Crystal record: RbKAuSb (P21/m)

RbKAuSb was built from RbKAuAs (P21/m) by replacing As by Sb.

How was it computed?
r2SCAN: meta-GGA DFT (our DFT code), gave the structure
HSE06: hybrid DFT (our DFT code), at the r2SCAN geometry
PBEsol: plane-wave DFT (our DFT code), relaxed for itself

Computing times, on virtual CPUs of a shared AMD EPYC server
Method | k-points | One run
r2SCAN (our DFT code) | 4×4×4 | 72 s on 1 CPU
PBEsol (our DFT code) | 4×4×4 | 38 s on 1 CPU
r2SCAN+D4 (our DFT code) | 4×4×4 | 38 s on 1 CPU
DD-RSH-CAM (VASP) | 2×2×2 | not given
HSE06 (our DFT code) | 3×3×3 | 40 s on 2 CPUs
One run is the wall time to compute the 8-atom cell from scratch, at fixed geometry with those k-points, plus any analysis of its bands, orbitals and charges, which differs between methods. One run of DD-RSH-CAM (VASP) leaves out the run for its permittivity. Semilocal runs correct the energies, forces and stresses of HSE06 (our DFT code) for a coarse k-mesh, and a single run's time leaves them out.

Spin-orbit coupling is left out of the properties listed below, though the crystal holds Sb. The HSE06 k-mesh is coarse, which can put its gap about 0.05 eV off.

Where are the atoms?
The crystal is monoclinic (P21/m). Its primitive cell in JSON:
{"lattice_angstrom": [[1.9289, -6.0958, 0.0], [0.0, 0.0, 6.7296], [-7.0015, 0.0363, 0.0]], "species": ["K", "K", "Sb", "Sb", "Rb", "Rb", "Au", "Au"], "fractional": [[0.8248, 0.75, 0.5272], [0.1752, 0.25, 0.4728], [0.2381, 0.75, 0.2758], [0.7619, 0.25, 0.7242], [0.4735, 0.75, 0.8487], [0.5265, 0.25, 0.1513], [0.0, 0.5, 0.0], [0.0, 0.0, 0.0]]}

What does the calculation predict?
Property | r2SCAN | HSE06 | PBEsol
Band gap (eV) | 1.20 | 1.46 | 0.91
Formation energy (eV/atom) | −0.614 | n/a | −0.465
Volume per atom (Å³) | 35.84 | n/a | 34.50
Bulk modulus (GPa) | n/a | n/a | 18
Harmonic-mean electron mass (m_e) | 0.379 | 0.356 | 0.324

In r2SCAN the gap is nearly direct; the valence edge is mainly Sb p; the conduction edge is mainly Rb s and K s. BEEF-vdW in the program VASP disagrees on the volume per atom, giving 38.35 Å³.

What is known of its stability?
At 0 K, r2SCAN finds no imaginary vibration at the zone centre.